Crystal record: SrCuAgSiSSe3 (P1)

SrCuAgSiSSe3 was modelled from SrAg2GeSSe3 (P1) by replacing 50% of the Ag by Cu in an ordered pattern, then replacing Ge by Si.

The geometry is from r2SCAN (our DFT code, 500 eV cutoff). Single-point runs followed with the hybrid HSE06 (VASP). Values from PBEsol (our DFT code) follow a separate relaxation.

Computing times, on virtual CPUs of a shared AMD EPYC server
Method | k-points | One run
r2SCAN (our DFT code) | 6×5×5 | 3 min on 1 CPU
PBEsol (our DFT code) | 6×5×5 | 1.8 min on 1 CPU
r2SCAN+D3(BJ) (VASP) | 6×5×5 | not given
M11-L (VASP) | 6×5×5 | not given
M08-SO (VASP) | 3×3×3 | not given
HSE06 (VASP) | 3×3×3 | not given
One run is the wall time to compute the 8-atom cell from scratch, at fixed geometry with those k-points, plus any analysis of its bands, orbitals and charges, which differs between methods.

The formation energy's elemental references include the S8 molecule.

The crystal is triclinic (P1). Its primitive cell in POSCAR format:
SrCuAgSiSSe3
1.0
6.2043 -0.1133 -0.1269
-2.5554 5.7317 0.1393
-2.3269 -2.4602 5.2774
S Si Se Sr Cu Ag
1 1 3 1 1 1
Direct
0.8818 0.7484 0.2021
0.5174 0.7036 0.1928
0.1202 0.3336 0.858
0.4798 0.0401 0.1457
0.5372 0.6851 0.5593
0.4891 0.1918 0.6785
0.0033 0.998 0.0018
0.0008 0.3907 0.3475

Band gap (eV): r2SCAN gives 1.07, HSE06 gives 1.67, PBEsol gives 0.71
Formation energy (eV/atom): r2SCAN gives −0.909, PBEsol gives −0.768
Volume per atom (Å³): r2SCAN gives 23.23, PBEsol gives 22.38
Bulk modulus (GPa): PBEsol gives 43
Harmonic-mean electron mass (m_e): r2SCAN gives 0.243, PBEsol gives 0.225

In r2SCAN the gap is indirect; the valence edge is mainly Se p and Cu d. M08-SO typically makes a semiconductor's gap 1.7 eV too wide. The hybrid M08-SO in the program VASP disagrees on the band gap, giving 3.79 eV.

At 0 K, r2SCAN finds no imaginary vibration at the zone centre, though PBEsol finds a vibration that is very soft or unstable.